Crystal record: Ti5ZnSb2 (I4/mcm)

The starting structure is a calculated one from the Alexandria database (agm005832687).

Structure relaxed by r2SCAN in our DFT code. Also run on that structure: the hybrid HSE06 (our DFT code). Relaxed separately: PBEsol (our DFT code).

Computing times, on virtual CPUs of a shared AMD EPYC server
Method | k-points | One run
r2SCAN (our DFT code) | 7×7×7 | 68 s on 2 CPUs
r2SCAN (VASP) | 7×7×7 | not given
PBEsol (our DFT code) | 7×7×7 | 90 s on 1 CPU
r2SCAN+SOC (our DFT code) | 7×7×7 | 2 min on 4 CPUs
OFR2 (VASP) | 7×7×7 | not given
HSE06 (our DFT code) | 7×7×7 | 1.7 min on 16 CPUs
One run is the wall time to compute the 16-atom cell from scratch, at fixed geometry with those k-points, plus any analysis of its bands, orbitals and charges, which differs between methods.

HSE06 tends to make a metal's bands too wide and its moments too large, so a GGA is often nearer to measurement. The density of states is a broadened average over interpolated bands, and can be 20% or more from the value at the Fermi level itself.

The crystal is tetragonal (I4/mcm). Its primitive cell in POSCAR format:
Ti5ZnSb2
1.0
-5.2137 5.2137 2.5853
5.2137 -5.2137 2.5853
5.2137 5.2137 -2.5853
Ti Zn Sb
10 2 4
Direct
0.25 0.75 0.5
0.75 0.25 0.5
0.718 0.575 0.2929
0.282 0.425 0.7071
0.575 0.282 0.857
0.425 0.718 0.143
0.782 0.075 0.857
0.218 0.925 0.143
0.925 0.782 0.7071
0.075 0.218 0.2929
0.75 0.75 0
0.25 0.25 0
0.1639 0.6639 0.8278
0.8361 0.3361 0.1722
0.6639 0.8361 0.5
0.3361 0.1639 0.5

Formation energy (eV/atom): r2SCAN gives −0.511, PBEsol gives −0.501
Volume per atom (Å³): r2SCAN gives 17.57, PBEsol gives 17.10
Bulk modulus (GPa): PBEsol gives 129
Density of states within 0.4 eV of E_F (states/eV per atom): r2SCAN gives 0.90, HSE06 gives 0.58, PBEsol gives 1.02
Shear modulus (GPa): PBEsol gives 70
Debye temperature from elasticity (K): PBEsol gives 416

It has no band gap in r2SCAN, and the states at the Fermi level are mainly Ti d. It has none in HSE06 either.

At 0 K, PBEsol finds no imaginary vibration at the zone centre.